Magnetic moments of Ca2CoNi6P4 (Pmn21)

The starting structure is that of Ca2Ni7P4 (Pmn21), with the Ni on one of its sites replaced by Co.

Method
VASP relaxed the atoms and the lattice in PBE, with PBE PAW potentials (P, Ca_pv, Co, Ni_pv), a 520 eV cutoff, Gaussian smearing of 0.1 eV and 7×3×3 k-points along the computed cell's own vectors. The spins are collinear and spin–orbit coupling is left out, so no moment has an orbital part. An atom's moment is the part within a sphere round it, so the atoms' moments needn't add up to the cell's.

Computing times, on virtual CPUs of a shared Intel Xeon server
Method | k-points | Work | Runs | Total CPU time
PBE (VASP) | 7×3×3 | 1 cell of 26 atoms, relaxed | 4 | 5.4 h
A total includes any relaxation, mostly from another method's geometry, and further runs for band edges, spin states, other properties or references, whose cells and meshes can differ.

The PBE formation energy is against the pure elements, each relaxed by the same method, and has no fitted corrections. In a test on known compounds, such values lay typically 0.05 eV per atom from measured enthalpies, and over 0.18 in one case of ten. It doesn't show whether the crystal is stable against other compounds.

Structure
The crystal is orthorhombic (Pmn21). Its 26-atom cell in fractional coordinates:
a, b, c = 3.685, 9.15, 10.311 Å; α, β, γ = 90°, 90°, 90°
P 0 0.1808 0.8924
P 0.5 0.8192 0.3924
P 0 0.8455 0.0821
P 0.5 0.1545 0.5821
P 0 0.8071 0.7167
P 0.5 0.1929 0.2167
P 0 0.4699 0.4527
P 0.5 0.5301 0.9527
Ca 0 0.0594 0.3951
Ca 0.5 0.9406 0.8951
Ca 0 0.4426 0.1745
Ca 0.5 0.5574 0.6745
Co 0 0.6839 0.9165
Co 0.5 0.3161 0.4165
Ni 0 0.0564 0.7007
Ni 0.5 0.9436 0.2007
Ni 0 0.7247 0.5097
Ni 0.5 0.2753 0.0097
Ni 0 0.0993 0.0974
Ni 0.5 0.9007 0.5974
Ni 0 0.7518 0.2733
Ni 0.5 0.2482 0.7733
Ni 0 0.302 0.6006
Ni 0.5 0.698 0.1006
Ni 0 0.4151 0.8722
Ni 0.5 0.5849 0.3722

Spin moments in μB, in the same order of atoms:
PBE: 0.00 0.00 0.00 0.00 0.00 0.00 0.00 0.00 0.00 0.00 0.00 0.00 0.00 0.00 0.00 0.00 0.00 0.00 0.00 0.00 0.00 0.00 0.00 0.00 0.00 0.00

Results
Net spin moment of the 26-atom cell: PBE gives 0.00 μB
Formation energy: PBE gives −0.743 eV/atom
Volume: PBE gives 13.37 Å³ per atom

In PBE the state given has no atom with a moment of 0.1 μB or more, and no gap or one of under 0.1 eV. Its spins started with sizes of 2.5 μB on Co and 1.5 μB on Ni. The crystal was first relaxed from a start with parallel spins, and two other patterns of signs were then tried at that geometry. Both ended with much the same moments as the first. An order that wasn't tried may lie lower. The relaxation kept the symmetry of the atoms and their starting spins. Any distortions of under 0.02 Å were then averaged out.